Crystal record: LaCrTeO6 (P-31c)

The starting structure is Materials Project mp-1105175.

VASP relaxed the atoms and the lattice in PBE+U, with PBE PAW potentials (O, Cr_pv, Te, La), a 520 eV cutoff, Gaussian smearing of 0.05 eV, U = 3.7 eV on Cr d and 5×5×2 k-points along the computed cell's own vectors. r2SCAN was run once at that geometry, with no U, from the same starting spins. Its potential for Cr has the 3p shell in the core. The spins are collinear and spin–orbit coupling is left out, so no moment has an orbital part. An atom's moment is the part within a sphere round it, so the atoms' moments needn't add up to the cell's. In a test, such moments on V to Ni lay typically 0.2 to 0.4 μB from measured ordered moments. In a test, a search of spin orders like the one below ended with antiparallel spins for three in four known antiferromagnets, and with parallel ones for seven in eight ferromagnets.

Computing times, on virtual CPUs of a shared server
Method | k-points | Work | Runs | Total CPU time
PBE+U (VASP) | 5×5×2 | 1 cell of 18 atoms, relaxed | 3 | 21 min
r2SCAN (VASP) | 5×5×2 | 1 cell of 18 atoms, fixed geometry | 1 | 21 min
A total includes any relaxation, mostly from another method's geometry, and further runs for band edges, spin states, other properties or references, whose cells and meshes can differ.

The PBE+U formation energy is against the pure elements, each relaxed by the same method but with no U on Cr. It includes the fitted corrections of Wang et al. (2021) that the Materials Project uses: −0.687 eV for each O and −1.999 eV for each Cr. In a test on known compounds, such values lay typically 0.05 eV per atom from measured enthalpies, and over 0.18 in one case of ten. It doesn't show whether the crystal is stable against other compounds.

Property | Method and value
Net spin moment of the 18-atom cell | PBE+U gives 6.00 μB, r2SCAN gives 6.00 μB
Formation energy | PBE+U gives −2.557 eV/atom
Volume | PBE+U gives 13.81 Å³ per atom

In PBE+U the state given has parallel spins, and a gap at the computed k-points. Its spins started with sizes of 4 μB on Cr. The crystal was first relaxed from a start with parallel spins, and one other pattern of signs was then tried at that geometry. The first state is the one given. The other had antiparallel spins that cancel, and lay within 1 meV per atom of Cr of it, above or below. So small a difference leaves the true order open. The relaxation kept the symmetry of the atoms and their starting spins. Any distortions of under 0.02 Å were then averaged out.

The crystal is trigonal (P-31c). Its 18-atom cell in fractional coordinates:
a, b, c = 5.24, 5.24, 10.452 Å; α, β, γ = 90°, 90°, 120°
O 0.6355 0.6258 0.355
O 0.9903 0.3645 0.355
O 0.3742 0.0097 0.355
O 0.3645 0.3742 0.645
O 0.0097 0.6355 0.645
O 0.6258 0.9903 0.645
O 0.3742 0.3645 0.145
O 0.9903 0.6258 0.145
O 0.6355 0.0097 0.145
O 0.6258 0.6355 0.855
O 0.0097 0.3742 0.855
O 0.3645 0.9903 0.855
Cr 0.3333 0.6667 0.25
Cr 0.6667 0.3333 0.75
Te 0.3333 0.6667 0.75
Te 0.6667 0.3333 0.25
La 0 0 0.5
La 0 0 0

Spin moments in μB, in the same order of atoms:
PBE+U: −0.01 −0.01 −0.01 −0.01 −0.01 −0.01 −0.01 −0.01 −0.01 −0.01 −0.01 −0.01 2.92 2.92 0.02 0.02 0.01 0.01
r2SCAN: 0.00 0.00 0.00 0.00 0.00 0.00 0.00 0.00 0.00 0.00 0.00 0.00 2.85 2.85 0.03 0.03 0.01 0.01